Relaxed structures: CdS

Hydrostatic pressure was applied to CdS. The atoms and the lattice relaxed at each pressure.

CdS (Fm-3m), relaxed in WC (ABINIT):
{"group": "Fm-3m", "cell": {"a": 5.403}, "sites": [["Cd", "4a", 0, 0, 0], ["S", "4b", 0, 0, 0.5]]}

CdS (Fm-3m), relaxed in r2SCAN+SOC (VASP):
{"group": "Fm-3m", "cell": {"a": 5.459}, "sites": [["Cd", "4a", 0, 0, 0], ["S", "4b", 0, 0, 0.5]]}

CdS (Fm-3m), relaxed in r2SCANh (VASP):
{"group": "Fm-3m", "cell": {"a": 5.451}, "sites": [["Cd", "4a", 0, 0, 0], ["S", "4b", 0, 0, 0.5]]}

CdS (Fm-3m), at 2.5 GPa, relaxed in HSE06 (VASP):
{"group": "Fm-3m", "cell": {"a": 5.407}, "sites": [["Cd", "4a", 0, 0, 0], ["S", "4b", 0, 0, 0.5]]}

CdS (Fm-3m), at 2.5 GPa, relaxed in PBEsol (VASP):
{"group": "Fm-3m", "cell": {"a": 5.356}, "sites": [["Cd", "4a", 0, 0, 0], ["S", "4b", 0, 0, 0.5]]}

CdS (Fm-3m), at 2.5 GPa, relaxed in r2SCAN (VASP):
{"group": "Fm-3m", "cell": {"a": 5.409}, "sites": [["Cd", "4a", 0, 0, 0], ["S", "4b", 0, 0, 0.5]]}

CdS (Fm-3m), at 2.5 GPa, relaxed in WC (ABINIT):
{"group": "Fm-3m", "cell": {"a": 5.354}, "sites": [["Cd", "4a", 0, 0, 0], ["S", "4b", 0, 0, 0.5]]}

CdS (Fm-3m), at 2.5 GPa, relaxed in r2SCAN+SOC (VASP):
{"group": "Fm-3m", "cell": {"a": 5.408}, "sites": [["Cd", "4a", 0, 0, 0], ["S", "4b", 0, 0, 0.5]]}

CdS (Fm-3m), at 2.5 GPa, relaxed in r2SCANh (VASP):
{"group": "Fm-3m", "cell": {"a": 5.401}, "sites": [["Cd", "4a", 0, 0, 0], ["S", "4b", 0, 0, 0.5]]}

CdS (Fm-3m), at 5 GPa, relaxed in HSE06 (VASP):
{"group": "Fm-3m", "cell": {"a": 5.361}, "sites": [["Cd", "4a", 0, 0, 0], ["S", "4b", 0, 0, 0.5]]}

CdS (Fm-3m), at 5 GPa, relaxed in PBEsol (VASP):
{"group": "Fm-3m", "cell": {"a": 5.312}, "sites": [["Cd", "4a", 0, 0, 0], ["S", "4b", 0, 0, 0.5]]}

CdS (Fm-3m), at 5 GPa, relaxed in r2SCAN (VASP):
{"group": "Fm-3m", "cell": {"a": 5.364}, "sites": [["Cd", "4a", 0, 0, 0], ["S", "4b", 0, 0, 0.5]]}

CdS (Fm-3m), at 5 GPa, relaxed in WC (ABINIT):
{"group": "Fm-3m", "cell": {"a": 5.31}, "sites": [["Cd", "4a", 0, 0, 0], ["S", "4b", 0, 0, 0.5]]}

CdS (Fm-3m), at 5 GPa, relaxed in r2SCAN+SOC (VASP):
{"group": "Fm-3m", "cell": {"a": 5.363}, "sites": [["Cd", "4a", 0, 0, 0], ["S", "4b", 0, 0, 0.5]]}

CdS (Fm-3m), at 5 GPa, relaxed in r2SCANh (VASP):
{"group": "Fm-3m", "cell": {"a": 5.357}, "sites": [["Cd", "4a", 0, 0, 0], ["S", "4b", 0, 0, 0.5]]}

CdS (Fm-3m), at 7.5 GPa, relaxed in HSE06 (VASP):
{"group": "Fm-3m", "cell": {"a": 5.32}, "sites": [["Cd", "4a", 0, 0, 0], ["S", "4b", 0, 0, 0.5]]}

CdS (Fm-3m), at 7.5 GPa, relaxed in PBEsol (VASP):
{"group": "Fm-3m", "cell": {"a": 5.273}, "sites": [["Cd", "4a", 0, 0, 0], ["S", "4b", 0, 0, 0.5]]}

CdS (Fm-3m), at 7.5 GPa, relaxed in r2SCAN (VASP):
{"group": "Fm-3m", "cell": {"a": 5.324}, "sites": [["Cd", "4a", 0, 0, 0], ["S", "4b", 0, 0, 0.5]]}

CdS (Fm-3m), at 7.5 GPa, relaxed in WC (ABINIT):
{"group": "Fm-3m", "cell": {"a": 5.271}, "sites": [["Cd", "4a", 0, 0, 0], ["S", "4b", 0, 0, 0.5]]}

CdS (Fm-3m), at 7.5 GPa, relaxed in r2SCAN+SOC (VASP):
{"group": "Fm-3m", "cell": {"a": 5.323}, "sites": [["Cd", "4a", 0, 0, 0], ["S", "4b", 0, 0, 0.5]]}

CdS (Fm-3m), at 7.5 GPa, relaxed in r2SCANh (VASP):
{"group": "Fm-3m", "cell": {"a": 5.317}, "sites": [["Cd", "4a", 0, 0, 0], ["S", "4b", 0, 0, 0.5]]}
